Computed properties of LaCo2GeP (I4mm)

LaCo2GeP was built from SrCo2GeP (I4mm) by replacing Sr by La.

r2SCAN: meta-GGA DFT (our DFT code), gave the structure
HSE06: hybrid DFT (our DFT code), at the r2SCAN geometry

Computing times, on virtual CPUs of a shared AMD EPYC server
Method | k-points | One run
r2SCAN (our DFT code) | 10×10×10 | 2.2 min on 1 CPU
OFR2 (VASP) | 10×10×10 | not given
r2SCAN+rVV10 (our DFT code) | 10×10×10 | 67 s on 1 CPU
HSE06 (our DFT code) | 8×8×8 | 3.1 min on 8 CPUs
PBEsol+DMFT (w2dynamics) | 12×12×12 | not given
One run is the wall time to compute the 5-atom cell from scratch, at fixed geometry with those k-points, plus any analysis of its bands, orbitals and charges, which differs between methods. DMFT's k-points and times are for primitive cells, which can have fewer atoms, and one run covers its bands and all the iterations of its loop.

The cell's proportions changed by 23% as it relaxed. r2SCAN tends to overstate a metal's moments. The formation energy's elemental references include orthorhombic P. The plasma energy is the unscreened one, from the bands' slopes on the Fermi surface, which was sampled on a fine grid of its own, and not on the k-mesh. It is not the plasmon's energy, which is shifted by transitions between bands. Among metals that have been measured, Drude fits to optical data mostly come within 10% of such values for simple and noble metals. They are up to about 40% lower for transition metals and their compounds, and lower still for strongly correlated ones. The mean over directions is a root mean square. HSE06 tends to make a metal's bands too wide and its moments too large, so a GGA is often nearer to measurement. Bulk LaCo2GeP was computed with parallel spins. At its relaxed geometry under PBEsol, one antiparallel start ends within 15 meV per magnetic atom, so the true order is left open. That test may not hold for r2SCAN, which finds much larger moments.

{"space_group": "I4mm (No. 107)", "abc_angstrom": [4.032, 4.032, 10.042], "angles": [90, 90, 90], "sites": [["P", "2a", 0, 0, 0.3608], ["Co", "4b", 0, 0.5, 0.2648], ["Ge", "2a", 0, 0, 0.6453], ["La", "2a", 0, 0, 0.0039]]}

Property | Method and value
Formation energy (eV/atom) | r2SCAN gives −0.788
Spin moment per atom (μB) | r2SCAN gives 0.34, HSE06 gives 0.57
Volume per atom (Å³) | r2SCAN gives 16.32
Drude plasma energy (mean over directions), in eV | r2SCAN gives 4.01

It has no band gap in r2SCAN. It has none in HSE06 either. Dynamical mean-field theory (PBEsol+DMFT in w2dynamics; U = 7.3 eV and J = 0.88 eV on Co d; a static U of 2 eV on P p; no 4f states) describes the paramagnet at 600 K. Such results depend on U and J, and some true Mott insulators stay metals. The paramagnet is a metal whose quasiparticles are damped, so its mass enhancement is rough. It has a mass enhancement of 1.8 and no large unscreened d moment.

At 0 K, PBEsol in our DFT code finds no imaginary vibration at the zone centre.